Relaxed structures: HfSi

Films of HfSi were cut with (10-10) or (11-20) faces. Each has the bulk's composition, and bare surfaces. The in-plane lattice was held at the bulk's, and all atoms relaxed.

The (10-10) surface of HfSi (P63/mmc), 13.0 Å film, relaxed in PBE (VASP):
16
Lattice="3.7385 0 0 0 6.6447 0 0 0 24.8867" pbc="T T F"
Si 0 1.661 6.631
Hf 1.869 0.074 7.676
Hf 1.869 3.248 7.676
Si 0 4.984 8.568
Si 1.869 1.661 9.811
Hf 0 3.329 10.83
Hf 0 6.638 10.83
Si 1.869 4.984 11.893
Si 0 1.661 12.994
Hf 1.869 0.007 14.057
Hf 1.869 3.316 14.057
Si 0 4.984 15.076
Si 1.869 1.661 16.318
Hf 0 3.397 17.21
Hf 0 6.571 17.21
Si 1.869 4.984 18.256

The (11-20) surface of HfSi (P63/mmc), 13.1 Å film, relaxed in PBE (VASP):
28
Lattice="6.6447 0 0 0 6.4753 0 0 0 24.23" pbc="T T F"
Si 4.984 1.213 6.485
Si 1.661 5.263 6.485
Hf 0 3.238 6.782
Hf 3.322 3.238 6.782
Hf 0 0 8.262
Hf 3.322 0 8.262
Si 1.661 2.115 8.46
Si 4.984 4.36 8.46
Si 4.984 1.037 10.209
Si 1.661 5.439 10.209
Hf 0 3.238 10.307
Hf 3.322 3.238 10.307
Hf 0 0 12.115
Hf 3.322 0 12.115
Si 1.661 2.115 12.115
Si 4.984 4.361 12.115
Hf 0 3.238 13.923
Hf 3.322 3.238 13.923
Si 4.984 1.037 14.021
Si 1.661 5.439 14.021
Si 1.661 2.115 15.77
Si 4.984 4.36 15.77
Hf 0 0 15.968
Hf 3.322 0 15.968
Hf 0 3.238 17.448
Hf 3.322 3.238 17.448
Si 4.984 1.213 17.745
Si 1.661 5.263 17.745
